Relaxed structures: Cu2Al2S3Te

In Cu2Al2S3Te, one Te atom in 4 was replaced by As or Sb. All runs used one cell of 32 atoms, in which the atoms and the lattice relaxed.

Cu2Al2S3Te (C2), relaxed in r2SCAN+D3(BJ):
{"group": "C2", "cell": {"a": 12.013, "b": 5.448, "c": 5.453, "beta": 116.08}, "sites": [["Al", "4c", 0.1322, 0.5448, 0.4006], ["Cu", "4c", 0.1377, 0.0003, 0.8611], ["S", "2b", 0, 0.7738, 0.5], ["S", "4c", 0.25, 0.7792, 0.259], ["Te", "2a", 0, 0.2657, 0]]}

As substituting for Te in Cu2Al2S3Te (C2), 1 in 4, spin-polarized, relaxed in r2SCAN:
32
Lattice="-2.3945 5.4607 4.906 -2.3945 -5.4607 4.906 11.9939 0 0.0197" pbc="T T T"
Cu 10.016 -0.006 0.708
S 2.44 -1.212 1.257
Al 6.579 0.15 1.842
S -1.154 -1.238 2.458
S 4.816 1.493 2.451
Al 2.997 0.252 2.937
Al 8.981 -2.468 2.962
Al 8.925 2.953 2.953
S 7.221 -1.187 3.621
S 1.245 1.542 3.633
S 1.246 -3.955 3.652
Cu 5.602 -2.722 4.234
Cu -0.389 0.013 4.243
Cu 5.418 2.794 4.286
Te -2.395 -4.005 4.906
Te 3.602 -1.272 4.916
Te -2.395 1.453 4.906
As 3.602 4.186 4.916
Cu 1.787 2.794 5.546
Cu 1.603 -2.722 5.598
Cu 7.594 0.013 5.588
S 5.959 -3.955 6.179
S -0.016 -1.187 6.21
S 5.96 1.542 6.198
Al -1.776 -2.468 6.87
Al 4.208 0.252 6.895
Al -1.72 2.953 6.878
S 8.359 -1.238 7.374
S 2.389 1.493 7.38
Al 0.626 0.15 7.99
S 4.765 -1.212 8.575
Cu -2.811 -0.006 9.124

As substituting for Te in Cu2Al2S3Te (C2), 1 in 4, spin-polarized, relaxed in PBEsol (doubtful):
32
Lattice="-2.3811 5.3967 4.8448 -2.3811 -5.3967 4.8448 12.0193 0 0.0647" pbc="T T T"
Cu 10.031 -0.008 0.736
S 2.444 -1.2 1.231
Al 6.599 0.137 1.842
S -1.16 -1.193 2.427
S 4.841 1.51 2.45
Al 3.012 0.262 2.915
Al 8.966 2.929 2.947
Al 9.004 -2.434 2.958
S 1.249 -3.916 3.646
S 7.232 -1.177 3.645
S 1.244 1.523 3.637
Cu 5.634 -2.702 4.205
Cu -0.373 0.012 4.189
Cu 5.475 2.767 4.249
Te -2.381 -3.981 4.845
Te -2.381 1.414 4.845
Te 3.629 -1.281 4.877
As 3.629 4.089 4.877
Cu 1.623 -2.702 5.549
Cu 1.782 2.767 5.505
Cu 7.63 0.012 5.565
S 6.008 -3.916 6.109
S 0.025 -1.177 6.109
S 6.014 1.523 6.117
Al -1.747 -2.434 6.797
Al 4.245 0.262 6.839
Al -1.709 2.929 6.808
S 8.417 -1.193 7.327
S 2.416 1.51 7.305
Al 0.658 0.137 7.912
S 4.813 -1.2 8.523
Cu -2.774 -0.008 9.018

As substituting for Te in Cu2Al2S3Te (C2), 1 in 4, spin-polarized, relaxed in r2SCAN+D3(BJ):
32
Lattice="-2.3806 5.4301 4.8746 -2.3806 -5.4301 4.8746 11.9371 0 0.0257" pbc="T T T"
Cu 9.965 -0.01 0.709
S 2.432 -1.205 1.246
Al 6.548 0.149 1.832
S -1.146 -1.227 2.443
S 4.796 1.49 2.439
Al 8.941 -2.452 2.947
Al 2.985 0.253 2.919
Al 8.883 2.938 2.94
S 1.24 -3.933 3.634
S 7.187 -1.179 3.606
S 1.239 1.534 3.615
Cu 5.582 -2.709 4.21
Cu -0.381 0.012 4.217
Cu 5.4 2.775 4.262
Te -2.381 -3.986 4.875
Te 3.588 -1.268 4.887
Te -2.381 1.441 4.875
As 3.588 4.155 4.887
Cu 1.776 2.775 5.513
Cu 1.593 -2.709 5.565
Cu 7.556 0.012 5.558
S 5.936 -3.933 6.141
S -0.012 -1.179 6.169
S 5.937 1.534 6.159
Al -1.765 -2.452 6.828
Al -1.707 2.938 6.835
Al 4.191 0.253 6.856
S 8.322 -1.227 7.332
S 2.379 1.49 7.336
Al 0.628 0.149 7.943
S 4.744 -1.205 8.529
Cu -2.789 -0.01 9.066

Sb substituting for Te in Cu2Al2S3Te (C2), 1 in 4, spin-polarized, relaxed in r2SCAN:
32
Lattice="-2.3957 5.4869 4.9371 -2.3957 -5.4869 4.9371 12.0383 0 0.0387" pbc="T T T"
Cu 10.038 0.017 0.715
S 2.428 -1.212 1.277
Al 6.657 0.208 1.963
S 10.84 -1.234 2.488
S 4.828 1.504 2.469
Al 9.009 -2.483 3.013
Al 3.013 0.244 2.967
Al 8.999 2.998 2.998
S 1.231 1.521 3.626
S 1.238 -3.928 3.657
S 7.27 -1.186 3.713
Cu -0.424 0.008 4.235
Cu 5.623 -2.725 4.277
Cu 5.602 2.68 4.3
Te -2.396 -4.021 4.937
Te -2.396 1.483 4.937
Te 3.623 -1.269 4.956
Sb 3.623 4.131 4.956
Cu 1.624 -2.725 5.636
Cu 1.645 2.68 5.613
Cu 7.671 0.008 5.678
S -0.023 -1.186 6.2
S 6.009 -3.928 6.255
S 6.016 1.521 6.287
Al -1.762 -2.483 6.9
Al 4.234 0.244 6.946
Al -1.753 2.998 6.915
S -3.593 -1.234 7.425
S 2.419 1.504 7.444
Al 0.59 0.208 7.95
S 4.818 -1.212 8.636
Cu -2.791 0.017 9.198

Sb substituting for Te in Cu2Al2S3Te (C2), 1 in 4, spin-polarized, relaxed in PBEsol (doubtful):
32
Lattice="-2.373 5.4243 4.8629 -2.373 -5.4243 4.8629 12.0653 0 0.1065" pbc="T T T"
Cu 10.055 0.017 0.758
S 2.444 -1.203 1.246
Al 6.702 0.202 1.981
S 10.867 -1.189 2.511
S 4.858 1.514 2.461
Al 3.033 0.246 2.943
Al 9.043 -2.452 3.02
Al 9.047 2.975 3.01
S 1.24 1.501 3.627
S 1.242 -3.882 3.651
S 7.291 -1.177 3.746
Cu -0.398 0.003 4.166
Cu 5.665 -2.702 4.251
Cu 5.647 2.65 4.256
Te -2.373 -3.997 4.863
Te 3.66 -1.279 4.916
Te -2.373 1.44 4.863
Sb 3.66 4.056 4.916
Cu 1.654 -2.702 5.581
Cu 1.673 2.65 5.576
Cu 7.717 0.003 5.666
S 0.028 -1.177 6.086
S 6.077 -3.882 6.181
S 6.079 1.501 6.205
Al -1.724 -2.452 6.812
Al -1.728 2.975 6.823
Al 4.286 0.246 6.89
S -3.548 -1.189 7.321
S 2.461 1.514 7.371
Al 0.617 0.202 7.851
S 4.875 -1.203 8.586
Cu -2.736 0.017 9.074

Sb substituting for Te in Cu2Al2S3Te (C2), 1 in 4, spin-polarized, relaxed in r2SCAN+D3(BJ):
32
Lattice="-2.3797 5.4554 4.9049 -2.3797 -5.4554 4.9049 11.9785 0 0.0486" pbc="T T T"
Cu 9.983 0.015 0.717
S 2.423 -1.205 1.265
Al 6.627 0.206 1.956
S 10.789 -1.221 2.48
S 4.808 1.499 2.454
Al 3.002 0.243 2.949
Al 8.968 -2.467 3.003
Al 8.956 2.983 2.988
S 1.233 -3.904 3.64
S 1.227 1.514 3.607
S 7.235 -1.176 3.702
Cu -0.414 0.008 4.206
Cu 5.603 -2.711 4.255
Cu 5.584 2.657 4.277
Te -2.38 -4.001 4.905
Te 3.61 -1.264 4.929
Te -2.38 1.472 4.905
Sb 3.61 4.1 4.929
Cu 1.616 -2.711 5.603
Cu 1.635 2.657 5.582
Cu 7.633 0.008 5.652
S 5.986 -3.904 6.218
S -0.016 -1.176 6.156
S 5.992 1.514 6.252
Al -1.749 -2.467 6.856
Al 4.217 0.243 6.909
Al -1.736 2.983 6.871
S -3.57 -1.221 7.378
S 2.411 1.499 7.404
Al 0.592 0.206 7.902
S 4.796 -1.205 8.593
Cu -2.764 0.015 9.141
